Computed properties of Mg3SnTe4 (I-42m)

This crystal was modelled from Zn3GeTe4 (I-42m) by replacing Ge by Sn, then replacing Zn by Mg.

r2SCAN: meta-GGA DFT (our DFT code), gave the structure
HSE06: hybrid DFT (our DFT code), relaxed for itself
PBEsol: plane-wave DFT (our DFT code), relaxed for itself
PET-OMAD-S: machine-learned potential, relaxed for itself

Computing times, on virtual CPUs of a shared AMD EPYC server
Method | k-points | One run
r2SCAN (our DFT code) | 8×8×8 | 3.4 min on 1 CPU
PBEsol (our DFT code) | 8×8×8 | 98 s on 1 CPU
mBEEF (VASP) | 8×8×8 | not given
r2SCAN+SOC (our DFT code) | 8×8×8 | 2.6 min on 4 CPUs
B1WC (VASP) | 3×3×3 | not given
HSE06 (our DFT code) | 8×8×8 | 76 s on 16 CPUs
PET-OMAD-S | n/a | under 1 s on 1 CPU
One run is the wall time to compute the 8-atom cell from scratch, at fixed geometry with those k-points, plus any analysis of its bands, orbitals and charges, which differs between methods. Semilocal runs correct the energies, forces and stresses of B1WC (VASP) for a coarse k-mesh, and a single run's time leaves them out.

Spin-orbit coupling is left out of the properties listed below, though the crystal holds Te.

data_Mg3SnTe4
_symmetry_space_group_name_H-M 'I-42m'
_symmetry_Int_Tables_number 121
_cell_length_a 6.658
_cell_length_b 6.658
_cell_length_c 13.215
_cell_angle_alpha 90
_cell_angle_beta 90
_cell_angle_gamma 90
loop_
_atom_site_label
_atom_site_fract_x
_atom_site_fract_y
_atom_site_fract_z
Mg1 0 0 0
Mg2 0 0.5 0.25
Sn1 0 0 0.5
Te1 0.2699 0.2699 0.3662

Mg has 4 Te at 2.80 to 2.82 Å; Sn has 4 Te at 3.10 Å.

At 0 K, r2SCAN finds no imaginary vibration at the zone centre, though PBEsol finds almost no stiffness against one strain.

Property | r2SCAN | HSE06 | PBEsol | PET-OMAD-S
Band gap (eV) | 1.20 | 1.47 | 0.93 | n/a
Formation energy (eV/atom) | −0.757 | −0.748 | −0.578 | −0.580
Volume per atom (Å³) | 36.61 | 36.61 | 35.99 | 36.05
Harmonic-mean electron mass (m_e) | 0.530 | n/a | n/a | n/a
Harmonic-mean hole mass (m_e) | 0.63 | 0.60 | n/a | n/a
Highest TO phonon at Γ (cm⁻¹) | 254 | n/a | 252 | 252

In r2SCAN the gap is indirect; the valence edge is mainly Te p and Sn s.